Relaxed structures: HfZr2TiO8

In HfZr2TiO8 at 7.5 GPa, every Ti atom was replaced by Si, Ge or Nb. Each began in the structure of HfZr2TiO8, and the atoms and the lattice relaxed at 7.5 GPa within its symmetry.

HfZr2SiO8 (P-42m), at 7.5 GPa, relaxed in PBEsol (VASP):
{"group": "P-42m", "cell": {"a": 4.951, "c": 4.945}, "sites": [["Hf", "1a", 0, 0, 0], ["O", "4n", 0.1967, 0.1967, 0.6994], ["O", "4n", 0.3041, 0.3041, 0.1944], ["Si", "1d", 0.5, 0.5, 0], ["Zr", "2f", 0, 0.5, 0.5]]}

HfZr2GeO8 (P-42m), at 7.5 GPa, relaxed in PBEsol (VASP):
{"group": "P-42m", "cell": {"a": 4.988, "c": 4.981}, "sites": [["Ge", "1d", 0.5, 0.5, 0], ["Hf", "1a", 0, 0, 0], ["O", "4n", 0.2009, 0.2009, 0.7034], ["O", "4n", 0.2929, 0.2929, 0.205], ["Zr", "2f", 0, 0.5, 0.5]]}

HfZr2NbO8 (P-42m), at 7.5 GPa, relaxed in PBEsol (VASP):
{"group": "P-42m", "cell": {"a": 5.009, "c": 5.005}, "sites": [["Hf", "1a", 0, 0, 0], ["Nb", "1d", 0.5, 0.5, 0], ["O", "4n", 0.2249, 0.2249, 0.7265], ["O", "4n", 0.2706, 0.2706, 0.2255], ["Zr", "2f", 0, 0.5, 0.5]]}
